SnC2N2O2 (P-1)

This crystal was built from SnC2N2S2 (P-1) by replacing S by O.

Method
r2SCAN+rVV10: meta-GGA DFT (VASP), gave the structure
HSE06: hybrid DFT (VASP), at the r2SCAN+rVV10 geometry
rev-vdW-DF2: plane-wave DFT (VASP), relaxed for itself

Computing times, on virtual CPUs of a shared Intel Xeon server
Method | k-points | One run
r2SCAN+rVV10 (VASP) | 5×4×3 | 3.6 min on 6 CPUs
rev-vdW-DF2 (VASP) | 5×4×3 | 3.1 min on 2 CPUs
LAK (VASP) | 5×4×3 | 9.7 min on 2 CPUs
DD-r2SCANH (VASP) | 3×3×2 | 2.8 min on 16 CPUs
HSE06 (VASP) | 4×3×2 | 8.3 min on 16 CPUs
One run is the wall time to compute the 14-atom cell from scratch, at fixed geometry with those k-points, plus any analysis of its bands, orbitals and charges, which differs between methods. One run of DD-r2SCANH (VASP) leaves out the run for its permittivity. Semilocal runs correct the energies, forces and stresses of HSE06 (VASP) for a coarse k-mesh, and a single run's time leaves them out.

The cell's proportions changed by 23% as it relaxed. The formation energy's elemental references include diamond-cubic C. The HSE06 k-mesh is coarse, which can put its gap about 0.05 eV off.

Properties
Property | r2SCAN+rVV10 | HSE06 | rev-vdW-DF2
Band gap (eV) | 3.42 | 4.11 | 3.05
Formation energy (eV/atom) | −0.548 | n/a | −0.556
Volume per atom (Å³) | 14.86 | n/a | 14.96
Harmonic-mean electron mass (m_e) | n/a | n/a | 1.984
Harmonic-mean hole mass (m_e) | 1.12 | n/a | 1.20

In r2SCAN+rVV10 the gap is indirect; the valence edge is mainly Sn s, N p and O p; the conduction edge is mainly Sn p. HLE16 in the program VASP disagrees on the harmonic-mean electron mass, giving 4.462 m_e. LAK in the program VASP disagrees on the harmonic-mean electron mass, giving 0.966 m_e.

Structure
{"space_group": "P-1 (No. 2)", "abc_angstrom": [4.11, 5.316, 9.661], "angles": [99.51, 91.1, 90], "sites": [["C", "2i", 0.2478, 0.639, 0.1199], ["C", "2i", 0.2274, 0.27, 0.532], ["N", "2i", 0.2494, 0.2213, 0.4072], ["N", "2i", 0.2496, 0.4166, 0.1254], ["O", "2i", 0.2545, 0.8627, 0.1104], ["O", "2i", 0.2131, 0.3195, 0.6582], ["Sn", "2i", 0.8975, 0.1961, 0.2271]]}